Relaxed structures: BaCa8As6

In BaCa8As6, a fraction x of the As atoms was replaced by P. Every composition used one cell of 15 atoms with 6 of these sites, and the atoms and the lattice relaxed.

BaCa8As5P (P1), relaxed in r2SCAN:
15
Lattice="4.1331 2.4007 7.476 -4.1515 2.4044 7.4852 -0.006 -4.7967 7.4778" pbc="T T T"
Ca -0.01 0.01 7.457
Ba -4.124 2.403 7.499
As -1.443 -2.339 9.263
As 2.725 -0.067 9.274
P -1.336 2.425 9.326
Ca 1.358 -2.438 10.091
Ca -2.749 0.069 10.092
Ca 1.356 2.381 10.076
Ca -1.423 -2.377 12.311
Ca 2.744 -0.031 12.336
Ca -1.363 2.424 12.331
As 1.294 -2.414 13.177
As -2.742 0.072 13.172
As 1.419 2.355 13.165
Ca -0.031 -0.009 14.988

BaCa8As2P4 (P1), relaxed in r2SCAN:
15
Lattice="4.0892 2.3708 7.4033 -4.1032 2.3749 7.4099 -0.0034 -4.7386 7.4043" pbc="T T T"
Ba -0.001 -4.69 7.405
Ca 0.003 0.002 7.379
P -1.417 -2.32 9.211
As 2.688 -0.072 9.153
P -1.311 2.401 9.216
Ca 1.311 -2.414 10.019
Ca -2.698 0.039 9.977
Ca 1.361 2.382 10.001
Ca -1.385 -2.317 12.21
Ca 2.736 -0.059 12.205
Ca -1.38 2.386 12.24
P 1.287 -2.38 13.018
P -2.719 0.064 12.995
As 1.412 2.317 13.059
Ca -0.013 -0.03 14.837

BaCa8AsP5 (P1), relaxed in r2SCAN:
15
Lattice="4.1003 2.3542 7.3837 -4.0825 2.3519 7.3743 0.0069 -4.7115 7.3808" pbc="T T T"
Ca 0.014 -0.02 7.348
As -1.272 2.364 9.118
P -1.398 -2.307 9.175
P 2.722 -0.069 9.166
Ca 1.326 -2.343 9.973
Ca -2.73 0 9.972
Ca 1.439 2.335 9.984
Ca -1.375 -2.337 12.209
Ca 2.736 -0.035 12.177
Ca -1.321 2.36 12.182
P 1.311 -2.37 12.961
P -2.705 0.068 12.965
P 1.421 2.293 12.973
Ba 4.078 -2.356 14.752
Ca 0.035 0.019 14.781

BaCa8P6 (R-3), relaxed in r2SCAN:
{"group": "R-3", "cell": {"a": 8.138, "c": 22.059}, "sites": [["Ba", "3a", 0, 0, 0], ["Ca", "6c", 0, 0, 0.3321], ["Ca", "18f", 0.0018, 0.3379, 0.7833], ["P", "18f", 0.0022, 0.343, 0.9194]]}
